Monoclinic Ag4TeSe from first principles

Ag4TeSe was derived from Ag2S (P212121) by replacing S by Te, then replacing 50% of the Te by Se in an ordered pattern.

Our DFT code relaxed the cell in r2SCAN, with our DFT code's soft PAW datasets, plane waves to 500 eV, Gaussian smearing of 0.02 eV. A copy was also relaxed with PBEsol (our DFT code) and the machine-learned potential PET-OMAD-S+D3(BJ).

Computing times, on virtual CPUs of a shared Intel Xeon server
Method | k-points | One run
r2SCAN (our DFT code) | 6×4×3 | 3.7 min on 1 CPU
r2SCAN (VASP) | 6×4×3 | not given
PBEsol (our DFT code) | 6×4×3 | 2.3 min on 1 CPU
r2SCAN+D4 (VASP) | 6×4×3 | not given
SCAN+rVV10 (VASP) | 6×4×3 | not given
B3LYP (VASP) | 3×2×2 | not given
HSE06 (VASP) | 3×2×2 | not given
PET-OMAD-S+D3(BJ) | n/a | under 1 s on 1 CPU
One run is the wall time to compute the 12-atom cell from scratch, at fixed geometry with those k-points, plus any analysis of its bands, orbitals and charges, which differs between methods.

The crystal is monoclinic (P21). Its primitive cell in extended XYZ format, in Å:
12
Lattice="4.5419 0 0 0 7.1844 0.0322 0 0.0358 7.9969" pbc="T T T"
Se 0.575 7.152 5.294
Se 2.846 3.661 2.751
Te 1.752 0.067 1.348
Te 4.023 3.561 6.665
Ag 0.043 1.71 3.121
Ag 2.057 5.513 7.106
Ag 2.314 1.918 4.892
Ag 4.328 5.299 0.939
Ag 1.045 4.542 4.502
Ag 1.342 2.817 0.655
Ag 3.316 6.27 3.543
Ag 3.612 0.811 7.358

Property | r2SCAN | PBEsol | PET-OMAD-S+D3(BJ)
Formation energy (eV/atom) | −0.108 | −0.033 | −0.001
Volume per atom (Å³) | 21.75 | 20.59 | 19.22
Bulk modulus (GPa) | n/a | 67 | 78
Shear modulus (GPa) | n/a | 15 | 18
Debye temperature from elasticity (K) | n/a | 164 | 178

It has no band gap in r2SCAN.

A sample of this composition has been made, with a cell that fits P212121 (Drymiotis et al., 2013).

At 0 K, r2SCAN finds no imaginary vibration at the zone centre. Its r2SCAN energy of mixing from Ag2Te and Ag2Se in the P212121 structure is +5 meV/atom.